Computed properties of CaSn2S4 (Ama2)

The starting structure is a calculated one from the Open Quantum Materials Database.

We optimised the atoms and lattice with plane-wave r2SCAN in our DFT code, keeping the symmetry. For comparison we relaxed it with PBEsol (our DFT code), the machine-learned potential PET-OMAD-S and the hybrid HSE06 (our DFT code).

Computing times, on virtual CPUs of a shared AMD EPYC server
Method | k-points | One run
r2SCAN (our DFT code) | 3×4×4 | 82 s on 1 CPU
r2SCAN (VASP) | 3×4×4 | not given
PBEsol (our DFT code) | 3×4×4 | 42 s on 1 CPU
rSCAN (VASP) | 3×4×4 | not given
mTASK (VASP) | 3×4×4 | not given
HSE06 (VASP) | 2×2×2 | not given
HSE06 (our DFT code) | 2×2×2 | 60 s on 1 CPU
PET-OMAD-S | n/a | under 1 s on 1 CPU
One run is the wall time to compute the 14-atom cell from scratch, at fixed geometry with those k-points, plus any analysis of its bands, orbitals and charges, which differs between methods. Semilocal runs correct the energies, forces and stresses of HSE06 (VASP) and HSE06 (our DFT code) for a coarse k-mesh, and a single run's time leaves them out.

The formation energy's elemental references include the S8 molecule.

data_CaSn2S4
_symmetry_space_group_name_H-M 'Ama2'
_symmetry_Int_Tables_number 40
_cell_length_a 9.658
_cell_length_b 10.1
_cell_length_c 7.299
_cell_angle_alpha 90
_cell_angle_beta 90
_cell_angle_gamma 90
loop_
_atom_site_label
_atom_site_fract_x
_atom_site_fract_y
_atom_site_fract_z
S1 0.25 0.061 0.8069
S2 0.75 0.0415 0.2576
S3 0.0533 0.2598 0.1622
Ca1 0 0 0.0015
Sn1 0.25 0.1869 0.4308
Sn2 0.75 0.2281 0.4617

Ca has 6 S at 2.87 to 3.08 Å; Sn has 4 S at 2.40 to 3.03 Å.

At 0 K, PBEsol finds it unstable, with imaginary vibration at the zone centre (down to 30i cm⁻¹).

Property | Method and value
Formation energy (eV/atom) | r2SCAN gives −1.002, PBEsol gives −0.902, PET-OMAD-S gives −0.892, HSE06 gives −0.919

MN15-L in the program VASP has no result, as it failed a test of convergence.